Monoclinic In3Ga4AlN8 from first principles

In3Ga4AlN8 was modelled from In3Ga4AlP8 (Pm; itself made from InP by substitution) by replacing P by N.

How was it computed?
Structure relaxed by PBE in a DFT program. Also run on that structure: the hybrid HSE06+D3(BJ)-ATM. Relaxed separately: the machine-learned potential PET-OMat-S.

Computing times, on virtual CPUs of a shared Intel Xeon (Granite Rapids) server
Method | k-points | One run
PBE | 5×8×3 | 3.6 min on 1 CPU
HSE06+D3(BJ)-ATM | 3×5×2 | 8.8 min on 1 CPU
PET-OMat-S | n/a | under 1 s on 1 CPU
One run is the wall time to compute the 16-atom cell from scratch, at fixed geometry with those k-points, plus any analysis of its bands, orbitals and charges, which differs between methods.

Where are the atoms?
The crystal is monoclinic (Pm). Its primitive cell in extended XYZ format, in Å:
16
Lattice="-5.7985 0 -0.0087 0 3.3232 0 1.9164 0 -10.8802" pbc="T T T"
Al -3.905 0 -2.75
N -3.056 1.662 -2.2
N -4.009 0 -4.685
N 0.98 1.662 -7.445
N 0.111 0 -10.114
N 0.179 0 -1.897
N -0.867 1.662 -4.819
N -1.939 0 -7.675
N -3.031 1.662 -10.153
Ga -3.863 0 -10.823
Ga -2.935 1.662 -8.208
Ga -4.839 1.662 -5.447
Ga 0.031 0 -8.141
In -0.933 1.662 -2.684
In -1.994 0 -5.509
In -2.927 1.662 -0.006

What does the calculation predict?
Property | Method and value
Band gap (eV) | PBE gives 0.63, HSE06+D3(BJ)-ATM gives 1.70
Formation energy (eV/atom) | PBE gives −0.292, PET-OMat-S gives −0.376
Volume per atom (Å³) | PBE gives 13.11, PET-OMat-S gives 13.12
Bulk modulus (GPa) | PET-OMat-S gives 147
Harmonic-mean electron mass (m_e) | PBE gives 0.089
Harmonic-mean hole mass (m_e) | PBE gives 0.23

In PBE the gap is direct; the valence edge is mainly N p; the conduction edge is mainly N s, In s and Ga s.

What is known of its stability?
At 0 K, PET-OMat-S finds no imaginary vibration in a supercell of 32 atoms.